Crystal record: Ge8S4TeSe3 (Cm)

This crystal was built from Ge2SSe (Pmc21; itself made from GeSe by substitution) by replacing 25% of the Se by Te in an ordered pattern.

How was it computed?
We optimised the atoms and lattice with plane-wave rev-vdW-DF2 in VASP, keeping the symmetry. We then ran the hybrid PBE0@PBE (GPAW) on the result.

Computing times, on virtual CPUs of a shared server
Method | k-points | One run
rev-vdW-DF2 (VASP) | 4×4×4 | not given
PBE0@PBE (GPAW) | 3×3×3 | 12 min on 4 CPUs
One run is the wall time to compute the 16-atom cell from scratch, at fixed geometry with those k-points, plus any analysis of its bands, orbitals and charges, which differs between methods.

The PBE0@PBE k-mesh misses a band edge, which was reached by a step of 0.18 eV along the rev-vdW-DF2 bands. Spin-orbit coupling is left out of the properties listed below, though the crystal holds Te. The formation energy's elemental references include the S8 molecule.

Where are the atoms?
data_Ge8S4TeSe3
_symmetry_space_group_name_H-M 'Cm'
_symmetry_Int_Tables_number 8
_cell_length_a 8.8
_cell_length_b 7.657
_cell_length_c 11.707
_cell_angle_alpha 90
_cell_angle_beta 112.05
_cell_angle_gamma 90
loop_
_atom_site_label
_atom_site_fract_x
_atom_site_fract_y
_atom_site_fract_z
S1 0.453 0.251 0.1542
S2 0.4508 0.2519 0.648
Ge1 0.619 0 0.1248
Ge2 0.1156 0 0.122
Ge3 0.0996 0.2604 0.8693
Ge4 0.0139 0.2493 0.3745
Ge5 0.2554 0 0.6101
Ge6 0.7559 0 0.6202
Te1 0.3081 0 0.8611
Se1 0.7978 0 0.8557
Se2 0.8063 0 0.3586
Se3 0.3072 0 0.3556

What is known of its stability?
Its rev-vdW-DF2 energy of mixing from Ge2SSe and Ge2STe in the Pmc21 structure is +6 meV/atom.

What does the calculation predict?
Band gap (eV): rev-vdW-DF2 gives 0.79, PBE0@PBE gives 1.83
Formation energy (eV/atom): rev-vdW-DF2 gives −0.282
Volume per atom (Å³): rev-vdW-DF2 gives 22.85
Harmonic-mean electron mass (m_e): rev-vdW-DF2 gives 0.241

In rev-vdW-DF2 the gap is indirect; the conduction edge is mainly Ge p. Local-orbital LDA in the program CP2K disagrees on the volume per atom, giving 21.05 Å³.